Computed properties of ScSb5Se6Te3 (Cm)

The starting structure is that of Sb2Se2Te (R3m), with 1/6 of the Sb replaced by Sc in one ordered arrangement.

Method
The geometry is from HSE06+D3 (VASP, 450 eV cutoff) under symmetry constraints. Values from r2SCAN+D3(BJ) (our DFT code) and the machine-learned potential PET-OMAD-S+D3(BJ) follow a separate relaxation.

Computing times, on virtual CPUs of a shared AMD EPYC server
Method | k-points | One run
HSE06+D3 (VASP) | 3×3×3 | not given
r2SCAN+D3(BJ) (our DFT code) | 6×6×6 | 3.4 min on 6 CPUs
TM (VASP) | 6×6×6 | not given
r2SCAN+rVV10 (our DFT code) | 6×6×6 | 1.9 min on 4 CPUs
HISS (our DFT code) | 4×4×4 | 3.2 min on 8 CPUs
PET-OMAD-S+D3(BJ) | n/a | under 1 s on 1 CPU
One run is the wall time to compute the 15-atom cell from scratch, at fixed geometry with those k-points, plus any analysis of its bands, orbitals and charges, which differs between methods. Semilocal runs correct the energies, forces and stresses of HSE06+D3 (VASP) and HISS (our DFT code) for a coarse k-mesh, and a single run's time leaves them out.

Spin-orbit coupling is left out of the properties listed below, though the crystal holds Sb and Te. HSE06+D3 (VASP): In tests on layered crystals, this functional mostly had a layer's own lattice within 1%, but put the layers 2 to 3% too far apart. The HSE06+D3 k-mesh is coarse, which can put its gap about 0.1 eV off.

Properties
Property | HSE06+D3 | r2SCAN+D3(BJ) | PET-OMAD-S+D3(BJ)
Band gap (eV) | 0.95 | 0.74 | n/a
Formation energy (eV/atom) | n/a | −0.508 | −0.443
Volume per atom (Å³) | 28.30 | 28.40 | 25.94
Bulk modulus (GPa) | n/a | n/a | 47
Harmonic-mean hole mass (m_e) | n/a | 0.27 | n/a

rVV10 in our DFT code disagrees on the band gap, giving 0.48 eV.

Stability
At 0 K, PET-OMAD-S+D3(BJ) finds no imaginary vibration in a supercell of 60 atoms.

Structure
The crystal is monoclinic (Cm). Its primitive cell in extended XYZ format, in Å:
15
Lattice="0 -4.0519 0 -9.9639 2.0259 0.0017 -1.234 2.0259 -10.5149" pbc="T T T"
Sc -2.687 0 -9.119
Se -1.274 -2.026 -10.422
Se -3.222 -2.026 -0.704
Se -10.231 0 -3.483
Se -3.744 0 -4.315
Se -10.758 2.026 -7.145
Se -4.001 2.026 -7.873
Sb -1.974 0 -2.076
Sb -8.169 0 -1.42
Sb -2.448 -2.026 -5.704
Sb -8.623 2.026 -4.893
Sb -8.948 0 -8.41
Te -6.598 -2.026 -2.786
Te -6.985 0 -6.276
Te -7.347 2.026 -9.786